Crystal record: Sc2S2Te (R3m)

Sc2S2Te was derived from Sb2S2Te (R3m) by replacing Sb by Sc.

Method
We optimised the atoms and lattice with plane-wave r2SCAN+rVV10 in our DFT code, keeping the symmetry. We then ran the hybrid HSE06 (our DFT code) and r2SCAN+SOC (our DFT code) on the result. For comparison we relaxed it with rVV10 (our DFT code).

Computing times, on virtual CPUs of a shared AMD EPYC server
Method | k-points | One run
r2SCAN+rVV10 (our DFT code) | 10×10×10 | 70 s on 1 CPU
rVV10 (our DFT code) | 10×10×10 | 58 s on 1 CPU
r2SCAN+SOC (our DFT code) | 10×10×10 | 6 min on 2 CPUs
HSE06 (our DFT code) | 6×6×6 | 98 s on 2 CPUs
One run is the wall time to compute the 5-atom cell from scratch, at fixed geometry with those k-points, plus any analysis of its bands, orbitals and charges, which differs between methods.

The formation energy's elemental references include the S8 molecule.

Structure
data_Sc2S2Te
_symmetry_space_group_name_H-M 'R3m'
_symmetry_Int_Tables_number 160
_cell_length_a 3.815
_cell_length_b 3.815
_cell_length_c 28.118
_cell_angle_alpha 90
_cell_angle_beta 90
_cell_angle_gamma 120
loop_
_atom_site_label
_atom_site_fract_x
_atom_site_fract_y
_atom_site_fract_z
S1 0 0 0.608
S2 0 0 0.8404
Sc1 0 0 0.9985
Sc2 0 0 0.2152
Te1 0 0 0.3928

Stability
At 0 K, r2SCAN+rVV10 finds no imaginary vibration at the zone centre.

Properties
Property | Method and value
Band gap (eV) | r2SCAN+rVV10 gives 0.31, HSE06 gives 0.67, rVV10 gives 0.07, r2SCAN+SOC gives 0.16
Formation energy (eV/atom) | r2SCAN+rVV10 gives −1.916, rVV10 gives −1.706
Volume per atom (Å³) | r2SCAN+rVV10 gives 23.63, rVV10 gives 23.97
Highest phonon at Γ (cm⁻¹) | r2SCAN+rVV10 gives 330, rVV10 gives 312

In r2SCAN+rVV10 the gap is indirect; the valence edge is mainly Te p and Sc d; the conduction edge is mainly Sc d. LDA in the program VASP disagrees on the volume per atom, giving 21.54 Å³. VdW-DF2 in the program VASP disagrees on the volume per atom, giving 25.85 Å³.